Relaxed structures: InAl4As2Sb3

In InAl4As2Sb3, a fraction x of the In atoms was replaced by Ga. Every composition used one cell of 20 atoms with 2 of these sites, and the atoms and the lattice relaxed.

InAl4As2Sb3 (Cm), relaxed in r2SCAN (VASP):
{"group": "Cm", "cell": {"a": 7.402, "b": 4.288, "c": 17.7, "beta": 97.93}, "sites": [["Al", "2a", 0.1013, 0.5, 0.8031], ["Al", "2a", 0.1992, 0, 0.5972], ["Al", "2a", 0.3054, 0.5, 0.4156], ["Al", "2a", 0.4953, 0.5, 0.9844], ["As", "2a", 0.1484, 0.5, 0.9438], ["As", "2a", 0.3521, 0.5, 0.5564], ["In", "2a", 0.4, 0, 0.2023], ["Sb", "2a", 0.0443, 0, 0.1357], ["Sb", "2a", 0.2498, 0, 0.7493], ["Sb", "2a", 0.454, 0, 0.3624]]}

InAl4As2Sb3 (Cm), relaxed in PBEsol (VASP):
{"group": "Cm", "cell": {"a": 7.366, "b": 4.297, "c": 17.653, "beta": 97.78}, "sites": [["Al", "2a", 0.1013, 0.5, 0.8029], ["Al", "2a", 0.1985, 0, 0.5968], ["Al", "2a", 0.3052, 0.5, 0.4161], ["Al", "2a", 0.4951, 0.5, 0.983], ["As", "2a", 0.1483, 0.5, 0.9441], ["As", "2a", 0.3514, 0.5, 0.557], ["In", "2a", 0.4032, 0, 0.2031], ["Sb", "2a", 0.0447, 0, 0.1353], ["Sb", "2a", 0.2492, 0, 0.7492], ["Sb", "2a", 0.453, 0, 0.3625]]}

InAl4As2Sb3 (Cm), relaxed in LDA (GPAW):
{"group": "Cm", "cell": {"a": 7.294, "b": 4.25, "c": 17.455, "beta": 97.82}, "sites": [["Al", "2a", 0.1014, 0.5, 0.8028], ["Al", "2a", 0.1988, 0, 0.5968], ["Al", "2a", 0.3051, 0.5, 0.4154], ["Al", "2a", 0.4954, 0.5, 0.9837], ["As", "2a", 0.1486, 0.5, 0.9444], ["As", "2a", 0.3516, 0.5, 0.5567], ["In", "2a", 0.4022, 0, 0.203], ["Sb", "2a", 0.0444, 0, 0.1359], ["Sb", "2a", 0.2495, 0, 0.7492], ["Sb", "2a", 0.453, 0, 0.3621]]}

InGaAl8As4Sb6 (Pm), relaxed in PBEsol (VASP):
{"group": "Pm", "cell": {"a": 7.362, "b": 4.25, "c": 17.507, "beta": 98.02}, "sites": [["Al", "1a", 0.0053, 0, 0.012], ["Al", "1a", 0.1918, 0, 0.5887], ["Al", "1a", 0.3981, 0, 0.1972], ["Al", "1a", 0.8017, 0, 0.4029], ["Al", "1b", 0.3011, 0.5, 0.406], ["Al", "1b", 0.5022, 0.5, 0.0145], ["Al", "1b", 0.7003, 0.5, 0.586], ["Al", "1b", 0.899, 0.5, 0.1941], ["As", "1a", 0.1465, 0, 0.4465], ["As", "1a", 0.3504, 0, 0.0552], ["As", "1b", 0.65, 0.5, 0.4439], ["As", "1b", 0.8504, 0.5, 0.0515], ["Ga", "1b", 0.101, 0.5, 0.8001], ["In", "1a", 0.6015, 0, 0.7969], ["Sb", "1a", 0.5454, 0, 0.637], ["Sb", "1a", 0.7509, 0, 0.2493], ["Sb", "1a", 0.9647, 0, 0.8577], ["Sb", "1b", 0.049, 0.5, 0.6473], ["Sb", "1b", 0.2492, 0.5, 0.2521], ["Sb", "1b", 0.4416, 0.5, 0.8611]]}

InGaAl8As4Sb6 (Pm), relaxed in LDA (GPAW):
{"group": "Pm", "cell": {"a": 7.272, "b": 4.212, "c": 17.31, "beta": 97.96}, "sites": [["Al", "1a", 0.0046, 0, 0.0108], ["Al", "1a", 0.1924, 0, 0.5897], ["Al", "1a", 0.3979, 0, 0.1973], ["Al", "1a", 0.8015, 0, 0.4026], ["Al", "1b", 0.301, 0.5, 0.4058], ["Al", "1b", 0.5016, 0.5, 0.0133], ["Al", "1b", 0.7007, 0.5, 0.5871], ["Al", "1b", 0.8989, 0.5, 0.1943], ["As", "1a", 0.1468, 0, 0.4468], ["As", "1a", 0.3501, 0, 0.0548], ["As", "1b", 0.6503, 0.5, 0.4444], ["As", "1b", 0.8503, 0.5, 0.0513], ["Ga", "1b", 0.1005, 0.5, 0.8005], ["In", "1a", 0.6002, 0, 0.7972], ["Sb", "1a", 0.5463, 0, 0.6376], ["Sb", "1a", 0.751, 0, 0.2492], ["Sb", "1a", 0.964, 0, 0.8571], ["Sb", "1b", 0.0499, 0.5, 0.6477], ["Sb", "1b", 0.2495, 0.5, 0.2521], ["Sb", "1b", 0.4425, 0.5, 0.8604]]}

GaAl4As2Sb3 (Cm), relaxed in r2SCAN (VASP):
{"group": "Cm", "cell": {"a": 7.307, "b": 4.233, "c": 17.406, "beta": 97.95}, "sites": [["Al", "2a", 0.0026, 0, 0.0091], ["Al", "2a", 0.1967, 0, 0.5908], ["Al", "2a", 0.3016, 0.5, 0.4053], ["Al", "2a", 0.3977, 0, 0.1943], ["As", "2a", 0.1492, 0, 0.4477], ["As", "2a", 0.3501, 0, 0.0513], ["Ga", "2a", 0.1008, 0.5, 0.7998], ["Sb", "2a", 0.0489, 0.5, 0.6466], ["Sb", "2a", 0.2501, 0.5, 0.2506], ["Sb", "2a", 0.4523, 0.5, 0.8543]]}

GaAl4As2Sb3 (Cm), relaxed in PBEsol (VASP):
{"group": "Cm", "cell": {"a": 7.293, "b": 4.231, "c": 17.365, "beta": 97.92}, "sites": [["Al", "2a", 0.1021, 0.5, 0.8057], ["Al", "2a", 0.1981, 0, 0.5945], ["Al", "2a", 0.3032, 0.5, 0.409], ["Al", "2a", 0.4975, 0.5, 0.991], ["As", "2a", 0.15, 0.5, 0.9491], ["As", "2a", 0.3505, 0.5, 0.5525], ["Ga", "2a", 0.4, 0, 0.2], ["Sb", "2a", 0.0483, 0, 0.1459], ["Sb", "2a", 0.2496, 0, 0.7493], ["Sb", "2a", 0.4509, 0, 0.353]]}

GaAl4As2Sb3 (Cm), relaxed in LDA (GPAW):
{"group": "Cm", "cell": {"a": 7.221, "b": 4.189, "c": 17.19, "beta": 97.92}, "sites": [["Al", "2a", 0.0024, 0, 0.0087], ["Al", "2a", 0.197, 0, 0.5913], ["Al", "2a", 0.3018, 0.5, 0.4052], ["Al", "2a", 0.398, 0, 0.1946], ["As", "2a", 0.1495, 0, 0.4476], ["As", "2a", 0.35, 0, 0.0509], ["Ga", "2a", 0.1, 0.5, 0.7999], ["Sb", "2a", 0.0492, 0.5, 0.647], ["Sb", "2a", 0.2504, 0.5, 0.2507], ["Sb", "2a", 0.4516, 0.5, 0.854]]}
